Computed properties of Zr2NSe (P4/mmm)

Zr2NSe was modelled from Zr2NS (P4/mmm; itself made from ZrN by substitution) by replacing S by Se.

Structure relaxed by PBE in the program Quantum ESPRESSO. Relaxed separately: the machine-learned potential SevenNet-0.

Computing times, on virtual CPUs of a shared server
Method | k-points | One run
PBE (Quantum ESPRESSO) | 11×11×8 | 5.1 min on 1 CPU
MS2 (VASP) | 11×11×8 | not given
SevenNet-0 | n/a | under 1 s on 1 CPU
One run is the wall time to compute the 4-atom cell from scratch, at fixed geometry with those k-points, plus any analysis of its bands, orbitals and charges, which differs between methods.

A machine-learned potential finds that this structure, once disturbed, distorts and gains at least 425 meV per atom. The density of states is a broadened average over interpolated bands, and can be 20% or more from the value at the Fermi level itself. The Fermi velocity is from interpolated bands, which at times puts it 10 to 20% too low.

data_Zr2NSe
_symmetry_space_group_name_H-M 'P4/mmm'
_symmetry_Int_Tables_number 123
_cell_length_a 3.603
_cell_length_b 3.603
_cell_length_c 5.103
_cell_angle_alpha 90
_cell_angle_beta 90
_cell_angle_gamma 90
loop_
_atom_site_label
_atom_site_fract_x
_atom_site_fract_y
_atom_site_fract_z
N1 0.5 0.5 0.5
Se1 0 0 0
Zr1 0 0 0.5
Zr2 0.5 0.5 0

Property | PBE | SevenNet-0
Formation energy (eV/atom) | −0.815 | −0.972
Volume per atom (Å³) | 16.56 | 16.32
Bulk modulus (GPa) | n/a | 189
Density of states at E_F (states/eV per atom) | 0.61 | n/a
Mean Fermi velocity (10⁵ m/s) | 7.1 | n/a

It has no band gap in PBE, and the states at the Fermi level are mainly Zr d.

At 0 K, SevenNet-0 finds it unstable, with imaginary vibration at the zone centre (down to 220i cm⁻¹).